Relaxed structures: Ba2Ti2Fe2As4O

Biaxial strain was applied to Ba2Ti2Fe2As4O in the (001) plane. Positive strain is tensile. The atoms and the rest of the lattice relaxed, so that the only stress is the imposed one.

Ba2Ti2Fe2As4O (I4/mmm), relaxed in PBE (VASP) (doubtful):
{"group": "I4/mmm", "cell": {"a": 4.034, "c": 26.995}, "sites": [["As", "4e", 0, 0, 0.293], ["As", "4e", 0, 0, 0.4334], ["Ba", "4e", 0, 0, 0.135], ["Fe", "4d", 0, 0.5, 0.25], ["O", "2a", 0, 0, 0], ["Ti", "4c", 0, 0.5, 0]]}

Ba2Ti2Fe2As4O (I4/mmm), +1.2% biaxial strain in the (001) plane, relaxed in PBE (VASP) (doubtful):
{"group": "I4/mmm", "cell": {"a": 4.083, "c": 26.649}, "sites": [["As", "4e", 0, 0, 0.2925], ["As", "4e", 0, 0, 0.4331], ["Ba", "4e", 0, 0, 0.1352], ["Fe", "4d", 0, 0.5, 0.25], ["O", "2a", 0, 0, 0], ["Ti", "4c", 0, 0.5, 0]]}

Ba2Ti2Fe2As4O (I4/mmm), +2.4% biaxial strain in the (001) plane, relaxed in PBE (VASP) (doubtful):
{"group": "I4/mmm", "cell": {"a": 4.131, "c": 26.322}, "sites": [["As", "4e", 0, 0, 0.2922], ["As", "4e", 0, 0, 0.4329], ["Ba", "4e", 0, 0, 0.1353], ["Fe", "4d", 0, 0.5, 0.25], ["O", "2a", 0, 0, 0], ["Ti", "4c", 0, 0.5, 0]]}

Ba2Ti2Fe2As4O (I4/mmm), +3.6% biaxial strain in the (001) plane, relaxed in PBE (VASP) (doubtful):
{"group": "I4/mmm", "cell": {"a": 4.179, "c": 25.996}, "sites": [["As", "4e", 0, 0, 0.2919], ["As", "4e", 0, 0, 0.4327], ["Ba", "4e", 0, 0, 0.1354], ["Fe", "4d", 0, 0.5, 0.25], ["O", "2a", 0, 0, 0], ["Ti", "4c", 0, 0.5, 0]]}

Ba2Ti2Fe2As4O (I4/mmm), +3.6% biaxial strain in the (001) plane, other dimensions held, relaxed in PBE (VASP) (doubtful):
{"group": "I4/mmm", "cell": {"a": 4.179, "c": 26.997}, "sites": [["As", "4e", 0, 0, 0.291], ["As", "4e", 0, 0, 0.4342], ["Ba", "4e", 0, 0, 0.1354], ["Fe", "4d", 0, 0.5, 0.25], ["O", "2a", 0, 0, 0], ["Ti", "4c", 0, 0.5, 0]]}
